Crystal record: Sn2Si2Ge3C (R3m)

This crystal was derived from SnSiGe2 (R3m; itself made from SiGe by substitution) by replacing 25% of the Ge by C in an ordered pattern. Its cell repeats the parent's along one axis only, so it is a superlattice, whose gap and energy can be far from those of a well-mixed alloy.

Method
PBE: plane-wave DFT (VASP), gave the structure
PET-OMAD-S: machine-learned potential, relaxed for itself

Computing times, on virtual CPUs of a shared server
Method | k-points | One run
PBE (VASP) | 7×7×7 | 4.2 min on 1 CPU
r2SCAN (VASP) | 7×7×7 | 6.4 min on 1 CPU
PET-OMAD-S | n/a | under 1 s on 1 CPU
One run is the wall time to compute the 8-atom cell from scratch, at fixed geometry with those k-points, plus any analysis of its bands, orbitals and charges, which differs between methods.

The density of states is a broadened average over interpolated bands, and can be 20% or more from the value at the Fermi level itself. The formation energy's elemental references include diamond-cubic C.

Properties
Property | Method and value
Formation energy (eV/atom) | PBE gives 0.284, PET-OMAD-S gives 0.259
Volume per atom (Å³) | PBE gives 22.30, PET-OMAD-S gives 21.34
Bulk modulus (GPa) | PET-OMAD-S gives 74
Density of states within 0.4 eV of E_F (states/eV per atom) | PBE gives 0.12

It has no band gap in PBE.

Stability
At 0 K, PET-OMAD-S finds no imaginary vibration in a supercell of 32 atoms. In PBE it is unstable against its elements.

Structure
The crystal is trigonal (R3m). Its primitive cell in POSCAR format:
Sn2Si2Ge3C
1.0
-3.9667 0 0
1.9833 -3.4353 0
1.9833 -1.1451 13.0906
Si C Ge Sn
2 1 3 2
Direct
0.0029 0.9971 0.0088
0.4905 0.5095 0.4715
0.4422 0.5578 0.3265
0.9418 0.0582 0.8254
0.1782 0.8218 0.5345
0.69 0.31 0.0699
0.2458 0.7542 0.7375
0.7586 0.2414 0.2759